BaNd2O4 (Cmcm)

BaNd2O4 was built from BaLa2O4 (Cmcm) by replacing La by Nd. The last PBEsol run on this cell left a force of 0.12 eV/Å and a stress of 1.0 GPa, so it isn't at rest in the electronic state that this run found.

How was it computed?
The geometry is from PBEsol (VASP, 520 eV cutoff) under symmetry constraints. Values from the machine-learned potential MACE-MPA-0 follow a separate relaxation.

Computing times, on virtual CPUs of a shared Intel Xeon server
Method | k-points | One run
PBEsol (VASP) | 9×9×3 | 85 min on 16 CPUs
MACE-MPA-0 | n/a | under 1 s on 1 CPU
One run is the wall time to compute the 14-atom cell from scratch, at fixed geometry with those k-points, plus any analysis of its bands, orbitals and charges, which differs between methods.

PBEsol often misses the gap of magnetic compounds like this one. PBEsol: Without U the 4f levels lie too near the Fermi level. The spins were started parallel, and another order may lie lower.

What does the calculation predict?
Formation energy (eV/atom): PBEsol gives −3.207, MACE-MPA-0 gives −3.233
Spin moment per atom (μB): PBEsol gives 0.86
Volume per atom (Å³): PBEsol gives 16.55, MACE-MPA-0 gives 17.97
Bulk modulus (GPa): MACE-MPA-0 gives 95

What is known of its stability?
At 0 K, MACE-MPA-0 finds no imaginary vibration in a supercell of 56 atoms.

Where are the atoms?
data_BaNd2O4
_symmetry_space_group_name_H-M 'Cmcm'
_symmetry_Int_Tables_number 63
_cell_length_a 3.511
_cell_length_b 11.569
_cell_length_c 11.41
_cell_angle_alpha 90
_cell_angle_beta 90
_cell_angle_gamma 90
loop_
_atom_site_label
_atom_site_fract_x
_atom_site_fract_y
_atom_site_fract_z
O1 0 0 0
O2 0 0.5509 0.25
O3 0 0.2639 0.1041
Ba1 0 0.1123 0.75
Nd1 0 0.6327 0.0699